Relaxed structures: Sb4SSeTe4

In Sb4SSeTe4, a fraction x of the Sb atoms was replaced by Bi. Every composition used one cell of 10 atoms with 4 of these sites, and the atoms and the lattice relaxed.

Sb4SSeTe4 (Cm), relaxed in r2SCAN+D3(BJ) (our DFT code):
{"group": "Cm", "cell": {"a": 20.173, "b": 4.175, "c": 7.235, "beta": 97.05}, "sites": [["S", "2a", 0.3314, 0.5, 0.6038], ["Sb", "2a", 0.0942, 0, 0.7002], ["Sb", "2a", 0.1025, 0.5, 0.1991], ["Sb", "2a", 0.3913, 0.5, 0.3059], ["Sb", "2a", 0.3992, 0, 0.7932], ["Se", "2a", 0.3218, 0, 0.1114], ["Te", "2a", 0.1844, 0.5, 0.8916], ["Te", "2a", 0.1856, 0, 0.4], ["Te", "2a", 0.4944, 0.5, 0.9981], ["Te", "2a", 0.4952, 0, 0.4968]]}

Sb4SSeTe4 (Cm), relaxed in PBEsol+D3(BJ) (SIESTA):
{"group": "Cm", "cell": {"a": 18.948, "b": 4.139, "c": 7.162, "beta": 97.26}, "sites": [["S", "2a", 0.3166, 0.5, 0.6042], ["Sb", "2a", 0.1025, 0, 0.7022], ["Sb", "2a", 0.1062, 0.5, 0.2018], ["Sb", "2a", 0.3903, 0.5, 0.3042], ["Sb", "2a", 0.3909, 0, 0.7915], ["Se", "2a", 0.311, 0, 0.1036], ["Te", "2a", 0.1972, 0.5, 0.8942], ["Te", "2a", 0.1984, 0, 0.4041], ["Te", "2a", 0.4923, 0.5, 0.9983], ["Te", "2a", 0.4945, 0, 0.4958]]}

BiSb3SSeTe4 (Cm), relaxed in r2SCAN+D3(BJ) (our DFT code):
{"group": "Cm", "cell": {"a": 20.201, "b": 4.2, "c": 7.277, "beta": 96.92}, "sites": [["Bi", "2a", 0.0973, 0.5, 0.1991], ["S", "2a", 0.3315, 0.5, 0.608], ["Sb", "2a", 0.1002, 0, 0.6978], ["Sb", "2a", 0.3931, 0, 0.7949], ["Sb", "2a", 0.3958, 0.5, 0.305], ["Se", "2a", 0.3227, 0, 0.1095], ["Te", "2a", 0.1864, 0.5, 0.8868], ["Te", "2a", 0.1869, 0, 0.4031], ["Te", "2a", 0.4914, 0.5, 0.9944], ["Te", "2a", 0.4945, 0, 0.5013]]}

BiSb3SSeTe4 (Cm), relaxed in rVV10 (our DFT code):
{"group": "Cm", "cell": {"a": 20.027, "b": 4.304, "c": 7.454, "beta": 97.2}, "sites": [["Bi", "2a", 0.1008, 0.5, 0.2008], ["S", "2a", 0.3263, 0.5, 0.6061], ["Sb", "2a", 0.1035, 0, 0.6998], ["Sb", "2a", 0.3907, 0, 0.7929], ["Sb", "2a", 0.3929, 0.5, 0.3043], ["Se", "2a", 0.3173, 0, 0.1068], ["Te", "2a", 0.1913, 0.5, 0.89], ["Te", "2a", 0.1921, 0, 0.4045], ["Te", "2a", 0.491, 0.5, 0.9946], ["Te", "2a", 0.494, 0, 0.5002]]}

Bi2Sb2SSeTe4 (Cm), relaxed in PBEsol+D3(BJ) (SIESTA):
{"group": "Cm", "cell": {"a": 19.057, "b": 4.194, "c": 7.259, "beta": 97.4}, "sites": [["Bi", "2a", 0.1062, 0.5, 0.2022], ["Bi", "2a", 0.3883, 0, 0.7913], ["S", "2a", 0.316, 0.5, 0.5916], ["Sb", "2a", 0.1038, 0, 0.7019], ["Sb", "2a", 0.3913, 0.5, 0.3041], ["Se", "2a", 0.3106, 0, 0.1141], ["Te", "2a", 0.198, 0.5, 0.8898], ["Te", "2a", 0.1987, 0, 0.4101], ["Te", "2a", 0.4923, 0.5, 0.997], ["Te", "2a", 0.4949, 0, 0.4979]]}

Bi3SbSSeTe4 (Cm), relaxed in rVV10 (our DFT code):
{"group": "Cm", "cell": {"a": 20.17, "b": 4.352, "c": 7.546, "beta": 97.02}, "sites": [["Bi", "2a", 0.1018, 0.5, 0.1997], ["Bi", "2a", 0.103, 0, 0.7002], ["Bi", "2a", 0.3913, 0.5, 0.3022], ["S", "2a", 0.3263, 0.5, 0.6197], ["Sb", "2a", 0.3909, 0, 0.7944], ["Se", "2a", 0.3169, 0, 0.0963], ["Te", "2a", 0.1916, 0.5, 0.8953], ["Te", "2a", 0.1923, 0, 0.3971], ["Te", "2a", 0.4918, 0.5, 0.9966], ["Te", "2a", 0.494, 0, 0.4985]]}

Bi4SSeTe4 (Cm), relaxed in PBEsol+D3(BJ) (SIESTA):
{"group": "Cm", "cell": {"a": 19.197, "b": 4.243, "c": 7.344, "beta": 97.35}, "sites": [["Bi", "2a", 0.1041, 0, 0.7024], ["Bi", "2a", 0.1074, 0.5, 0.2021], ["Bi", "2a", 0.389, 0.5, 0.3025], ["Bi", "2a", 0.3894, 0, 0.7912], ["S", "2a", 0.3149, 0.5, 0.6048], ["Se", "2a", 0.3098, 0, 0.1028], ["Te", "2a", 0.1985, 0.5, 0.8953], ["Te", "2a", 0.1997, 0, 0.4043], ["Te", "2a", 0.4926, 0.5, 0.9988], ["Te", "2a", 0.4947, 0, 0.4959]]}
